Relaxed structures: Zr3PdCu2Al3

One point defect at a time was put into Zr3PdCu2Al3: Cu-on-Al antisite; Zr-on-Al antisite; Zr-on-Cu antisite. The perfect cell has 27 atoms. Its lattice was held, and the atoms relaxed.

Zr3PdCu2Al3 (P31m), relaxed in r2SCAN:
{"group": "P31m", "cell": {"a": 6.586, "c": 4.05}, "sites": [["Al", "3c", 0, 0.2497, 0.5001], ["Cu", "2b", "1/3", "2/3", 0.4997], ["Pd", "1a", 0, 0, 0.0001], ["Zr", "3c", 0, 0.5781, 0]]}

Zr3PdCu2Al3 (P31m), relaxed in PBEsol:
{"group": "P31m", "cell": {"a": 6.551, "c": 4.014}, "sites": [["Al", "3c", 0, 0.7494, 0.4999], ["Cu", "2b", "1/3", "2/3", 0.5001], ["Pd", "1a", 0, 0, 0.9999], ["Zr", "3c", 0, 0.4225, 0.0001]]}

Zr3PdCu2Al3 (P31m), relaxed in r2SCAN+rVV10:
{"group": "P31m", "cell": {"a": 6.571, "c": 4.037}, "sites": [["Al", "3c", 0, 0.2497, 0.5002], ["Cu", "2b", "1/3", "2/3", 0.4995], ["Pd", "1a", 0, 0, 0.0001], ["Zr", "3c", 0, 0.5778, 0.0001]]}

A neutral Cu-on-Al antisite in Zr3PdCu2Al3 (P31m), 27-atom cell, relaxed in r2SCAN:
27
Lattice="-6.5856 0 -4.0502 3.2928 5.7033 -4.0502 3.2928 -5.7033 -4.0502" pbc="T T T"
Pd 0.045 0 -12.117
Al 0.81 -1.435 -10.112
Al 0.81 1.435 -10.112
Zr 2.817 0 -8.158
Zr -1.403 -2.411 -8.108
Pd -0.003 0 -8.105
Zr -1.403 2.411 -8.108
Cu -0.02 -3.776 -6.066
Cu -3.3 -1.889 -6.067
Cu 3.302 -1.899 -6.087
Al 0.833 -1.417 -6.091
Al -1.638 0 -6.068
Al 4.947 0 -6.091
Al 0.833 1.417 -6.091
Cu -3.3 1.889 -6.067
Cu 3.302 1.899 -6.087
Cu -0.02 3.776 -6.066
Zr 1.903 -3.311 -4.062
Pd 0.042 0 -4.082
Zr 2.79 0 -4.059
Zr 1.903 3.311 -4.062
Zr -1.393 -2.373 -4.033
Zr -3.771 0 -3.986
Zr -1.393 2.373 -4.033
Al 0.771 -1.393 -2.024
Cu -1.649 0 -2.02
Al 0.771 1.393 -2.024

A neutral Cu-on-Al antisite in Zr3PdCu2Al3 (P31m), 27-atom cell, relaxed in PBEsol:
27
Lattice="-6.5507 0 -4.0144 3.2754 5.6731 -4.0144 3.2754 -5.6731 -4.0144" pbc="T T T"
Pd 0.044 0 -12.01
Al 0.81 -1.434 -10.022
Al 0.81 1.434 -10.022
Zr 2.811 0 -8.089
Zr -1.4 -2.401 -8.035
Pd -0.002 0 -8.033
Zr -1.4 2.401 -8.035
Cu -0.016 -3.758 -6.011
Cu -3.285 -1.877 -6.013
Cu 3.285 -1.889 -6.033
Al 0.833 -1.415 -6.038
Al -1.637 0 -6.016
Al 4.915 0 -6.036
Al 0.833 1.415 -6.038
Cu -3.285 1.877 -6.013
Cu 3.285 1.889 -6.033
Cu -0.016 3.758 -6.011
Zr 1.891 -3.293 -4.028
Zr -1.388 -2.36 -3.996
Pd 0.039 0 -4.046
Zr 2.778 0 -4.024
Zr -1.388 2.36 -3.996
Zr 1.891 3.293 -4.028
Zr -3.743 0 -3.948
Al 0.767 -1.392 -2.007
Cu -1.649 0 -2.003
Al 0.767 1.392 -2.007

A neutral Cu-on-Al antisite in Zr3PdCu2Al3 (P31m), 27-atom cell, relaxed in r2SCAN+rVV10:
27
Lattice="-6.5713 0 -4.0373 3.2857 5.6909 -4.0373 3.2857 -5.6909 -4.0373" pbc="T T T"
Pd 0.044 0 -12.079
Al 0.809 -1.432 -10.079
Al 0.809 1.432 -10.079
Zr -1.401 -2.407 -8.081
Pd -0.002 0 -8.079
Zr 2.814 0 -8.132
Zr -1.401 2.407 -8.081
Cu 3.295 -1.895 -6.067
Al 0.832 -1.414 -6.071
Al 4.936 0 -6.071
Al 0.832 1.414 -6.071
Cu 3.295 1.895 -6.067
Cu -0.019 -3.768 -6.047
Cu -3.293 -1.885 -6.049
Al -1.635 0 -6.049
Cu -3.293 1.885 -6.049
Cu -0.019 3.768 -6.047
Pd 0.04 0 -4.068
Zr 1.898 -3.303 -4.049
Zr -1.391 -2.369 -4.019
Zr -3.761 0 -3.972
Zr 2.785 0 -4.047
Zr -1.391 2.369 -4.019
Zr 1.898 3.303 -4.049
Al 0.769 -1.391 -2.018
Cu -1.646 0 -2.014
Al 0.769 1.391 -2.018

A neutral Zr-on-Al antisite in Zr3PdCu2Al3 (P31m), 27-atom cell, relaxed in r2SCAN:
27
Lattice="-6.5856 0 -4.0502 3.2928 5.7033 -4.0502 3.2928 -5.7033 -4.0502" pbc="T T T"
Pd 0.013 0 -12.132
Al 0.816 -1.424 -10.123
Al 0.816 1.424 -10.123
Zr -1.381 -2.393 -8.088
Pd -0.008 0 -8.111
Zr -1.381 2.393 -8.088
Zr 2.737 0 -7.988
Cu -0.055 -3.753 -6.084
Cu -3.293 -1.906 -6.077
Cu 3.296 -1.919 -6.063
Al 0.828 -1.433 -6.084
Al 4.945 0 -6.084
Al 0.828 1.433 -6.084
Cu -3.293 1.906 -6.077
Cu 3.296 1.919 -6.063
Cu -0.055 3.753 -6.084
Al -1.625 0 -6.043
Zr -3.862 0 -4.161
Zr -1.374 -2.445 -4.109
Pd 0.06 0 -4.062
Zr -1.374 2.445 -4.109
Zr 1.934 -3.259 -4.003
Zr 2.807 0 -4.046
Zr 1.934 3.259 -4.003
Al 0.852 -1.433 -2.025
Zr -1.726 0 -2.043
Al 0.852 1.433 -2.025

A neutral Zr-on-Al antisite in Zr3PdCu2Al3 (P31m), 27-atom cell, relaxed in PBEsol:
27
Lattice="-6.5507 0 -4.0144 3.2754 5.6731 -4.0144 3.2754 -5.6731 -4.0144" pbc="T T T"
Pd 0.02 0 -12.024
Al 0.81 -1.425 -10.032
Al 0.81 1.425 -10.032
Zr -1.375 -2.381 -8.019
Pd -0.009 0 -8.039
Zr -1.375 2.381 -8.019
Zr 2.723 0 -7.929
Cu -0.06 -3.732 -6.028
Cu -3.272 -1.893 -6.021
Cu 3.281 -1.905 -6.012
Al 0.827 -1.43 -6.031
Al -1.622 0 -5.991
Al 4.911 0 -6.033
Al 0.827 1.43 -6.031
Cu -3.272 1.893 -6.021
Cu 3.281 1.905 -6.012
Cu -0.06 3.732 -6.028
Zr -1.367 -2.426 -4.063
Zr -3.837 0 -4.116
Zr -1.367 2.426 -4.063
Zr 1.923 -3.243 -3.976
Pd 0.064 0 -4.028
Zr 2.797 0 -4.011
Zr 1.923 3.243 -3.976
Al 0.847 -1.43 -2.007
Zr -1.724 0 -2.022
Al 0.847 1.43 -2.007

A neutral Zr-on-Al antisite in Zr3PdCu2Al3 (P31m), 27-atom cell, relaxed in r2SCAN+rVV10:
27
Lattice="-6.5713 0 -4.0373 3.2857 5.6909 -4.0373 3.2857 -5.6909 -4.0373" pbc="T T T"
Pd 0.013 0 -12.095
Al 0.814 -1.422 -10.091
Al 0.814 1.422 -10.091
Zr -1.377 -2.388 -8.062
Pd -0.006 0 -8.084
Zr -1.377 2.388 -8.062
Zr 2.733 0 -7.966
Cu -0.056 -3.745 -6.065
Cu -3.286 -1.901 -6.057
Al 0.826 -1.43 -6.064
Al 4.934 0 -6.065
Al 0.826 1.43 -6.064
Cu -3.286 1.901 -6.057
Cu -0.056 3.745 -6.065
Cu 3.289 -1.913 -6.043
Al -1.622 0 -6.023
Cu 3.289 1.913 -6.043
Zr -1.371 -2.44 -4.094
Zr -3.854 0 -4.146
Zr -1.371 2.44 -4.094
Zr 1.93 -3.251 -3.992
Pd 0.06 0 -4.048
Zr 2.802 0 -4.033
Zr 1.93 3.251 -3.992
Al 0.849 -1.431 -2.018
Zr -1.725 0 -2.037
Al 0.849 1.431 -2.018

A neutral Zr-on-Cu antisite in Zr3PdCu2Al3 (P31m), 27-atom cell, relaxed in r2SCAN:
{"group": "R3", "cell": {"a": 11.407, "c": 12.151}, "sites": [["Al", "9b", 0.1551, 0.7593, 0.8331], ["Al", "9b", 0.164, 0.7489, 0.1645], ["Al", "9b", 0.1707, 0.7536, 0.5008], ["Cu", "3a", 0, 0, 0.4924], ["Cu", "3a", 0, 0, 0.8316], ["Cu", "9b", 0.0027, 0.3352, 0.8332], ["Pd", "9b", 0.005, 0.6677, 0.3324], ["Zr", "3a", 0, 0, 0.177], ["Zr", "9b", 0.0509, 0.1876, 0.6629], ["Zr", "9b", 0.052, 0.1902, 0.0033], ["Zr", "9b", 0.0531, 0.2006, 0.3362]]}

A neutral Zr-on-Cu antisite in Zr3PdCu2Al3 (P31m), 27-atom cell, relaxed in PBEsol:
{"group": "R3", "cell": {"a": 11.346, "c": 12.043}, "sites": [["Al", "9b", 0.1561, 0.7602, 0.8336], ["Al", "9b", 0.1649, 0.749, 0.1641], ["Al", "9b", 0.1715, 0.7539, 0.501], ["Cu", "3a", 0, 0, 0.4926], ["Cu", "3a", 0, 0, 0.8324], ["Cu", "9b", 0.0017, 0.3347, 0.8332], ["Pd", "9b", 0.005, 0.6671, 0.3325], ["Zr", "3a", 0, 0, 0.1758], ["Zr", "9b", 0.0503, 0.1872, 0.6629], ["Zr", "9b", 0.0518, 0.1903, 0.0038], ["Zr", "9b", 0.0537, 0.2001, 0.3352]]}

A neutral Zr-on-Cu antisite in Zr3PdCu2Al3 (P31m), 27-atom cell, relaxed in r2SCAN+rVV10:
{"group": "R3", "cell": {"a": 11.382, "c": 12.112}, "sites": [["Al", "9b", 0.1552, 0.7593, 0.4999], ["Al", "9b", 0.1641, 0.7489, 0.8311], ["Al", "9b", 0.1708, 0.7537, 0.1674], ["Cu", "3a", 0, 0, 0.1592], ["Cu", "3a", 0, 0, 0.4985], ["Cu", "9b", 0.0027, 0.3352, 0.4998], ["Pd", "9b", 0.0049, 0.6676, 0.9991], ["Zr", "3a", 0, 0, 0.8431], ["Zr", "9b", 0.0508, 0.1875, 0.3295], ["Zr", "9b", 0.0518, 0.1902, 0.67], ["Zr", "9b", 0.053, 0.2002, 0.0027]]}
